Computed properties of CsNaCd8As6 (Pmmm)

This crystal was derived from CsNaCd8Bi6 (Pmmm; itself made from CsCd4As3 by substitution) by replacing Bi by As.

PBE: plane-wave DFT (VASP), gave the structure
MACE-MPA-0: machine-learned potential, relaxed for itself

Computing times, on virtual CPUs of a shared server
Method | k-points | One run
PBE (VASP) | 7×3×3 | 4.4 min on 2 CPUs
MACE-MPA-0 | n/a | under 1 s on 1 CPU
One run is the wall time to compute the 16-atom cell from scratch, at fixed geometry with those k-points, plus any analysis of its bands, orbitals and charges, which differs between methods.

A machine-learned potential finds that this structure, once disturbed, distorts and gains at least 19 meV per atom.

{"space_group": "Pmmm (No. 47)", "abc_angstrom": [4.55, 9.101, 10.67], "angles": [90, 90, 90], "sites": [["Na", "1g", 0, 0.5, 0.5], ["Cd", "4u", 0, 0.2519, 0.1688], ["Cd", "2s", 0.5, 0, 0.1701], ["Cd", "2t", 0.5, 0.5, 0.1666], ["Cs", "1c", 0, 0, 0.5], ["As", "4v", 0.5, 0.2545, 0.3129], ["As", "1a", 0, 0, 0], ["As", "1e", 0, 0.5, 0]]}

Property | PBE | MACE-MPA-0
Formation energy (eV/atom) | −0.191 | −0.198
Volume per atom (Å³) | 27.62 | 27.80
Bulk modulus (GPa) | n/a | 24

It has no band gap in PBE.

At 0 K, MACE-MPA-0 finds it unstable, with imaginary vibration at the zone centre (down to 74i cm⁻¹).